Relaxed structures: Ti4N5

In Ti4N5, every N atom was replaced by C, P or As. Each began in the structure of Ti4N5, and the atoms and the lattice relaxed within its symmetry.

Ti4N5 (I4/m), relaxed in r2SCAN+SOC (our DFT code):
{"group": "I4/m", "cell": {"a": 6.662, "c": 4.127}, "sites": [["N", "2a", 0, 0, 0], ["N", "8h", 0.1091, 0.3144, 0.5], ["Ti", "8h", 0.1031, 0.2889, 0]]}

Ti4N5 (I4/m), relaxed in HSE06 (our DFT code):
{"group": "I4/m", "cell": {"a": 6.624, "c": 4.11}, "sites": [["N", "2a", 0, 0, 0], ["N", "8h", 0.1088, 0.3142, 0.5], ["Ti", "8h", 0.1033, 0.2891, 0]]}

Ti4N5 (I4/m), relaxed in LDA (CP2K):
{"group": "I4/m", "cell": {"a": 6.553, "c": 4.083}, "sites": [["N", "2a", 0, 0, 0], ["N", "8h", 0.107, 0.3122, 0.5], ["Ti", "8h", 0.1039, 0.2903, 0]]}

Ti4C5 (I4/m), relaxed in r2SCAN+SOC (our DFT code):
{"group": "I4/m", "cell": {"a": 6.911, "c": 4.217}, "sites": [["C", "2a", 0, 0, 0], ["C", "8h", 0.1125, 0.3144, 0.5], ["Ti", "8h", 0.1038, 0.2955, 0]]}

Ti4C5 (I4/m), relaxed in HSE06 (our DFT code):
{"group": "I4/m", "cell": {"a": 6.884, "c": 4.185}, "sites": [["C", "2a", 0, 0, 0], ["C", "8h", 0.1119, 0.3134, 0.5], ["Ti", "8h", 0.1039, 0.2961, 0]]}

Ti4C5 (I4/m), relaxed in LDA (CP2K):
{"group": "I4/m", "cell": {"a": 6.765, "c": 4.168}, "sites": [["C", "2a", 0, 0, 0], ["C", "8h", 0.1102, 0.3115, 0.5], ["Ti", "8h", 0.1035, 0.2963, 0]]}

Ti4P5 (I4/m), relaxed in r2SCAN+SOC (our DFT code):
{"group": "I4/m", "cell": {"a": 7.791, "c": 4.961}, "sites": [["P", "2a", 0, 0, 0], ["P", "8h", 0.097, 0.2923, 0.5], ["Ti", "8h", 0.0989, 0.2985, 0]]}

Ti4P5 (I4/m), relaxed in HSE06 (our DFT code):
{"group": "I4/m", "cell": {"a": 7.723, "c": 4.931}, "sites": [["P", "2a", 0, 0, 0], ["P", "8h", 0.0965, 0.2897, 0.5], ["Ti", "8h", 0.0978, 0.2993, 0]]}

Ti4P5 (I4/m), relaxed in LDA (CP2K):
{"group": "I4/m", "cell": {"a": 7.613, "c": 4.852}, "sites": [["P", "2a", 0, 0, 0], ["P", "8h", 0.0955, 0.2843, 0.5], ["Ti", "8h", 0.0974, 0.3016, 0]]}

Ti4As5 (I4/m), relaxed in PBEsol (our DFT code):
{"group": "I4/m", "cell": {"a": 7.953, "c": 5.074}, "sites": [["As", "2a", 0, 0, 0], ["As", "8h", 0.095, 0.2823, 0.5], ["Ti", "8h", 0.0964, 0.3022, 0]]}

Ti4As5 (I4/m), relaxed in r2SCAN+SOC (our DFT code):
{"group": "I4/m", "cell": {"a": 8.072, "c": 5.142}, "sites": [["As", "2a", 0, 0, 0], ["As", "8h", 0.0963, 0.2908, 0.5], ["Ti", "8h", 0.0986, 0.2986, 0]]}

Ti4As5 (I4/m), relaxed in HSE06 (our DFT code):
{"group": "I4/m", "cell": {"a": 8.007, "c": 5.115}, "sites": [["As", "2a", 0, 0, 0], ["As", "8h", 0.0958, 0.2878, 0.5], ["Ti", "8h", 0.0972, 0.2997, 0]]}

Ti4As5 (I4/m), relaxed in LDA (CP2K):
{"group": "I4/m", "cell": {"a": 7.885, "c": 5.031}, "sites": [["As", "2a", 0, 0, 0], ["As", "8h", 0.095, 0.2815, 0.5], ["Ti", "8h", 0.0958, 0.3028, 0]]}

Ti4C5 (I4/m), held on the lattice of Ti4N5, relaxed in r2SCAN+SOC (our DFT code):
{"group": "I4/m", "cell": {"a": 6.662, "c": 4.127}, "sites": [["C", "2a", 0, 0, 0], ["C", "8h", 0.1075, 0.3072, 0.5], ["Ti", "8h", 0.1033, 0.2971, 0]]}

Ti4C5 (I4/m), held on the lattice of Ti4N5, relaxed in HSE06 (our DFT code):
{"group": "I4/m", "cell": {"a": 6.624, "c": 4.11}, "sites": [["C", "2a", 0, 0, 0], ["C", "8h", 0.1062, 0.3043, 0.5], ["Ti", "8h", 0.1038, 0.2982, 0]]}

Ti4C5 (I4/m), held on the lattice of Ti4N5, relaxed in LDA (CP2K):
{"group": "I4/m", "cell": {"a": 6.553, "c": 4.083}, "sites": [["C", "2a", 0, 0, 0], ["C", "8h", 0.1057, 0.3039, 0.5], ["Ti", "8h", 0.1027, 0.2978, 0]]}
